Relaxed structures: V2GaC

In V2GaC, every C atom was replaced by B, Si or Ge. Each began in the structure of V2GaC, and the atoms and the lattice relaxed within its symmetry.

V2GaC (P63/mmc), relaxed in r2SCAN (our DFT code):
{"group": "P6_3/mmc", "cell": {"a": 2.917, "c": 12.788}, "sites": [["C", "2a", 0, 0, 0], ["Ga", "2c", "1/3", "2/3", 0.25], ["V", "4f", "1/3", "2/3", 0.5858]]}

V2GaC (P63/mmc), relaxed in PBEsol (our DFT code):
{"group": "P6_3/mmc", "cell": {"a": 2.9, "c": 12.728}, "sites": [["C", "2a", 0, 0, 0], ["Ga", "2c", "1/3", "2/3", 0.25], ["V", "4f", "1/3", "2/3", 0.5857]]}

V2GaC (P63/mmc), relaxed in AM05 (VASP):
{"group": "P6_3/mmc", "cell": {"a": 2.899, "c": 12.739}, "sites": [["C", "2a", 0, 0, 0], ["Ga", "2c", "1/3", "2/3", 0.25], ["V", "4f", "1/3", "2/3", 0.5859]]}

V2GaC (P63/mmc), relaxed in r2SCAN+SOC (our DFT code):
{"group": "P6_3/mmc", "cell": {"a": 2.917, "c": 12.787}, "sites": [["C", "2a", 0, 0, 0], ["Ga", "2c", "1/3", "2/3", 0.25], ["V", "4f", "1/3", "2/3", 0.5858]]}

V2GaC (P63/mmc), relaxed in HSE06 (our DFT code):
{"group": "P6_3/mmc", "cell": {"a": 2.9, "c": 12.722}, "sites": [["C", "2a", 0, 0, 0], ["Ga", "2c", "1/3", "2/3", 0.25], ["V", "4f", "1/3", "2/3", 0.5851]]}

V2GaB (P63/mmc), relaxed in PBEsol (our DFT code):
{"group": "P6_3/mmc", "cell": {"a": 2.952, "c": 12.884}, "sites": [["B", "2a", 0, 0, 0], ["Ga", "2c", "1/3", "2/3", 0.25], ["V", "4f", "1/3", "2/3", 0.5899]]}

V2GaB (P63/mmc), relaxed in AM05 (VASP):
{"group": "P6_3/mmc", "cell": {"a": 2.949, "c": 12.898}, "sites": [["B", "2a", 0, 0, 0], ["Ga", "2c", "1/3", "2/3", 0.25], ["V", "4f", "1/3", "2/3", 0.59]]}

V2GaB (P63/mmc), relaxed in r2SCAN+SOC (our DFT code):
{"group": "P6_3/mmc", "cell": {"a": 2.968, "c": 12.945}, "sites": [["B", "2a", 0, 0, 0], ["Ga", "2c", "1/3", "2/3", 0.25], ["V", "4f", "1/3", "2/3", 0.5897]]}

V2GaB (P63/mmc), relaxed in HSE06 (our DFT code):
{"group": "P6_3/mmc", "cell": {"a": 2.945, "c": 12.957}, "sites": [["B", "2a", 0, 0, 0], ["Ga", "2c", "1/3", "2/3", 0.25], ["V", "4f", "1/3", "2/3", 0.5889]]}

V2GaB (P63/mmc), relaxed in LDA (CP2K):
{"group": "P6_3/mmc", "cell": {"a": 2.932, "c": 12.741}, "sites": [["B", "2a", 0, 0, 0], ["Ga", "2c", "1/3", "2/3", 0.25], ["V", "4f", "1/3", "2/3", 0.5899]]}

V2GaSi (P63/mmc), relaxed in PBEsol (our DFT code):
{"group": "P6_3/mmc", "cell": {"a": 3.287, "c": 12.553}, "sites": [["Ga", "2c", "1/3", "2/3", 0.25], ["Si", "2a", 0, 0, 0], ["V", "4f", "1/3", "2/3", 0.6091]]}

V2GaSi (P63/mmc), relaxed in AM05 (VASP):
{"group": "P6_3/mmc", "cell": {"a": 3.278, "c": 12.599}, "sites": [["Ga", "2c", "1/3", "2/3", 0.25], ["Si", "2a", 0, 0, 0], ["V", "4f", "1/3", "2/3", 0.6091]]}

V2GaSi (P63/mmc), relaxed in r2SCAN+SOC (our DFT code):
{"group": "P6_3/mmc", "cell": {"a": 3.315, "c": 12.587}, "sites": [["Ga", "2c", "1/3", "2/3", 0.25], ["Si", "2a", 0, 0, 0], ["V", "4f", "1/3", "2/3", 0.6094]]}

V2GaSi (P63/mmc), relaxed in HSE06 (our DFT code):
{"group": "P6_3/mmc", "cell": {"a": 3.285, "c": 12.646}, "sites": [["Ga", "2c", "1/3", "2/3", 0.25], ["Si", "2a", 0, 0, 0], ["V", "4f", "1/3", "2/3", 0.6097]]}

V2GaSi (P63/mmc), relaxed in LDA (CP2K):
{"group": "P6_3/mmc", "cell": {"a": 3.276, "c": 12.335}, "sites": [["Ga", "2c", "1/3", "2/3", 0.25], ["Si", "2a", 0, 0, 0], ["V", "4f", "1/3", "2/3", 0.609]]}

V2GaGe (P63/mmc), relaxed in PBEsol (our DFT code):
{"group": "P6_3/mmc", "cell": {"a": 3.328, "c": 12.719}, "sites": [["Ga", "2c", "1/3", "2/3", 0.25], ["Ge", "2a", 0, 0, 0], ["V", "4f", "1/3", "2/3", 0.6143]]}

V2GaGe (P63/mmc), relaxed in AM05 (VASP):
{"group": "P6_3/mmc", "cell": {"a": 3.3, "c": 12.915}, "sites": [["Ga", "2c", "1/3", "2/3", 0.25], ["Ge", "2a", 0, 0, 0], ["V", "4f", "1/3", "2/3", 0.6147]]}

V2GaGe (P63/mmc), relaxed in r2SCAN+SOC (our DFT code):
{"group": "P6_3/mmc", "cell": {"a": 3.379, "c": 12.624}, "sites": [["Ga", "2c", "1/3", "2/3", 0.25], ["Ge", "2a", 0, 0, 0], ["V", "4f", "1/3", "2/3", 0.6145]]}

V2GaGe (P63/mmc), relaxed in HSE06 (our DFT code):
{"group": "P6_3/mmc", "cell": {"a": 3.348, "c": 12.718}, "sites": [["Ga", "2c", "1/3", "2/3", 0.25], ["Ge", "2a", 0, 0, 0], ["V", "4f", "1/3", "2/3", 0.6143]]}

V2GaGe (P63/mmc), relaxed in LDA (CP2K):
{"group": "P6_3/mmc", "cell": {"a": 3.328, "c": 12.397}, "sites": [["Ga", "2c", "1/3", "2/3", 0.25], ["Ge", "2a", 0, 0, 0], ["V", "4f", "1/3", "2/3", 0.6137]]}

V2GaB (P63/mmc), held on the lattice of V2GaC, relaxed in r2SCAN (our DFT code):
{"group": "P6_3/mmc", "cell": {"a": 2.917, "c": 12.788}, "sites": [["B", "2a", 0, 0, 0], ["Ga", "2c", "1/3", "2/3", 0.25], ["V", "4f", "1/3", "2/3", 0.5908]]}

V2GaB (P63/mmc), held on the lattice of V2GaC, relaxed in PBEsol (our DFT code):
{"group": "P6_3/mmc", "cell": {"a": 2.9, "c": 12.728}, "sites": [["B", "2a", 0, 0, 0], ["Ga", "2c", "1/3", "2/3", 0.25], ["V", "4f", "1/3", "2/3", 0.591]]}

V2GaB (P63/mmc), held on the lattice of V2GaC, relaxed in AM05 (VASP):
{"group": "P6_3/mmc", "cell": {"a": 2.899, "c": 12.739}, "sites": [["B", "2a", 0, 0, 0], ["Ga", "2c", "1/3", "2/3", 0.25], ["V", "4f", "1/3", "2/3", 0.5911]]}

V2GaB (P63/mmc), held on the lattice of V2GaC, relaxed in r2SCAN+SOC (our DFT code):
{"group": "P6_3/mmc", "cell": {"a": 2.917, "c": 12.787}, "sites": [["B", "2a", 0, 0, 0], ["Ga", "2c", "1/3", "2/3", 0.25], ["V", "4f", "1/3", "2/3", 0.5908]]}

V2GaB (P63/mmc), held on the lattice of V2GaC, relaxed in HSE06 (our DFT code):
{"group": "P6_3/mmc", "cell": {"a": 2.9, "c": 12.72}, "sites": [["B", "2a", 0, 0, 0], ["Ga", "2c", "1/3", "2/3", 0.25], ["V", "4f", "1/3", "2/3", 0.5902]]}

V2GaB (P63/mmc), held on the lattice of V2GaC, relaxed in LDA (CP2K):
{"group": "P6_3/mmc", "cell": {"a": 2.884, "c": 12.587}, "sites": [["B", "2a", 0, 0, 0], ["Ga", "2c", "1/3", "2/3", 0.25], ["V", "4f", "1/3", "2/3", 0.591]]}
